Ca2RhCuN (P4/mmm)

Ca2RhCuN was derived from Ca2RhAgN (P4/mmm) by replacing Ag by Cu.

Method
r2SCAN: meta-GGA DFT (our DFT code), gave the structure
HSE06: hybrid DFT (our DFT code), relaxed for itself

Computing times, on virtual CPUs of a shared AMD EPYC server
Method | k-points | One run
r2SCAN (our DFT code) | 7×7×9 | 30 s on 1 CPU
r2SCAN+D3(BJ)-ATM (our DFT code) | 7×7×9 | 16 s on 1 CPU
HSE06 (our DFT code) | 6×6×7 | 53 s on 2 CPUs
One run is the wall time to compute the 5-atom cell from scratch, at fixed geometry with those k-points, plus any analysis of its bands, orbitals and charges, which differs between methods.

The plasma energy is the unscreened one, from the bands' slopes on the Fermi surface, which was sampled on a fine grid of its own, and not on the k-mesh. It is not the plasmon's energy, which is shifted by transitions between bands. Among metals that have been measured, Drude fits to optical data mostly come within 10% of such values for simple and noble metals. They are up to about 40% lower for transition metals and their compounds, and lower still for strongly correlated ones. The mean over directions is a root mean square, and can be far from the value in any one direction: here the values in the basal plane and along c differ by a factor of up to 2.7. The product ρλ of resistivity and mean free path follows from the Fermi surface alone, which was sampled on a fine grid of its own, and not on the k-mesh. It assumes one mean free path λ for all electrons, and gives neither ρ nor λ by itself. The smaller it is, the less resistivity a thin film's or wire's surfaces add. As a guide to real films it is rough: among metals that have been measured, fits to resistivity against thickness match it for some, and are larger for most, at times tenfold. The mean over directions is a harmonic one, and can be far from the value in any one direction: here the values in the basal plane and along c differ by a factor of up to 6.1. HSE06 tends to make a metal's bands too wide and its moments too large, so a GGA is often nearer to measurement.

Structure
The crystal is tetragonal (P4/mmm). Its primitive cell in fractional coordinates:
a, b, c = 4.957, 4.957, 3.768 Å; α, β, γ = 90°, 90°, 90°
N 0 0 0.5
Ca 0 0.5 0.5
Ca 0.5 0 0.5
Rh 0 0 0
Cu 0.5 0.5 0

Properties
Property | r2SCAN | HSE06
Formation energy (eV/atom) | −0.485 | −0.440
Volume per atom (Å³) | 18.52 | 18.75
Drude plasma energy (mean over directions), in eV | 4.64 | n/a
Resistivity times mean free path, ρλ (mean over directions), in 10⁻¹⁶ Ω m² | 15.0 | n/a

It has no band gap in r2SCAN. It has none in HSE06 either.

Stability
At 0 K, PBEsol in our DFT code finds an imaginary vibration in a supercell of 80 atoms, which may only come from too few k-points, though PBEsol in the program VASP finds no imaginary vibration at the zone centre.